Crystal record: ZrNbO4F (C2/m)

This crystal was modelled from ZrVO4F (C2/m) by replacing V by Nb.

HSE06: hybrid DFT (VASP), gave the structure
r2SCAN: meta-GGA DFT (VASP), relaxed for itself
MACE-MPA-0: machine-learned potential, relaxed for itself
MS2: meta-GGA DFT (GPAW), at the HSE06 geometry

Computing times, on virtual CPUs of a shared Intel Xeon server
Method | k-points | One run
HSE06 (VASP) | 3×3×3 | not given
r2SCAN (VASP) | 5×5×4 | not given
MS2 (GPAW) | 5×5×4 | 51 min on 8 CPUs
mTASK (VASP) | 5×5×4 | not given
MACE-MPA-0 | n/a | under 1 s on 1 CPU
One run is the wall time to compute the 14-atom cell from scratch, at fixed geometry with those k-points, plus any analysis of its bands, orbitals and charges, which differs between methods. Semilocal runs correct the energies, forces and stresses of HSE06 (VASP) for a coarse k-mesh, and a single run's time leaves them out.

An atom moved by 1.0 Å as the cell relaxed, so its bonds may not be those that it was built with. The cell's proportions changed by 39% as it relaxed. The HSE06 k-mesh is coarse, which can put its gap about 0.05 eV off.

The crystal is monoclinic, C2/m (No. 12), with a = 9.615 Å, b = 7.084 Å, c = 8.799 Å, β = 121.2°. Its sites are O 4i (0.245, 0, 0.461), 4i (0.409, 0, 0.242), 8j (0.161, 0.289, 0.205); F 4i (0.076, 0, 0.922); Nb 4i (0.622, 0, 0.295); Zr 4i (0.186, 0, 0.203). Zr has 2 F at 2.13 to 2.16 and 4 O at 1.99 to 2.06 Å; Nb has 4 O at 1.82 to 1.85 Å.

At 0 K, MACE-MPA-0 finds it unstable against strain.

Method | Band gap (eV) | Formation energy (eV/atom) | Volume per atom (Å³)
HSE06 | 5.52 | −3.253 | 18.30
r2SCAN | 4.43 | −3.343 | 17.42
MACE-MPA-0 | n/a | n/a | 19.31
MS2 | 4.28 | n/a | n/a

In HSE06 the gap is nearly direct; the valence edge is mainly O p; the conduction edge is mainly Nb d and Zr d.